Sc5AlGaN7 (R3m)

This crystal was derived from Sc5InGaN7 (R3m; itself made from ScN by substitution) by replacing In by Al.

How was it computed?
The geometry is from r2SCAN (VASP, 520 eV cutoff) under symmetry constraints. Single-point runs followed with the hybrid HSE06 (VASP). Values from PBEsol (VASP) follow a separate relaxation.

Computing times, on virtual CPUs of a shared Intel Xeon server
Method | k-points | One run
r2SCAN (VASP) | 9×9×9 | 3.2 min on 8 CPUs
PBEsol (VASP) | 9×9×9 | 3 min on 4 CPUs
HSE06 (VASP) | 5×5×5 | 98 min on 16 CPUs
One run is the wall time to compute the 14-atom cell from scratch, at fixed geometry with those k-points, plus any analysis of its bands, orbitals and charges, which differs between methods.

Where are the atoms?
The crystal is trigonal (R3m). Its primitive cell in extended XYZ format, in Å:
14
Lattice="1.5613 2.7042 0 -1.5613 2.7042 0 0 -1.8028 17.7744" pbc="T T T"
N 0 1.803 16.552
N 0 3.606 13.925
N 0 0 11.298
N 0 1.803 8.69
N 0 3.606 6.282
N 0 0 4.036
N 0 1.803 1.405
Sc 0 0 0.096
Sc 0 0 15.244
Sc 0 1.803 12.617
Sc 0 3.606 9.986
Sc 0 3.606 2.726
Ga 0 0 7.519
Al 0 1.803 5.158

Sc has 6 N at 2.22 to 2.23 Å; Al has 6 N at 2.12 Å; Ga has 6 N at 2.15 to 2.19 Å.

What is known of its stability?
At 0 K, the machine-learned potential PET-OMat-S finds no imaginary vibration in a supercell of 56 atoms.

What does the calculation predict?
Band gap (eV): r2SCAN gives 0.60, HSE06 gives 1.22, PBEsol gives 0.12
Formation energy (eV/atom): r2SCAN gives −1.774, PBEsol gives −1.678
Volume per atom (Å³): r2SCAN gives 10.72, PBEsol gives 10.54
Harmonic-mean electron mass (m_e): r2SCAN gives 0.345
Harmonic-mean hole mass (m_e): r2SCAN gives 0.54

In r2SCAN the gap is indirect; the valence edge is mainly N p; the conduction edge is mainly Sc d.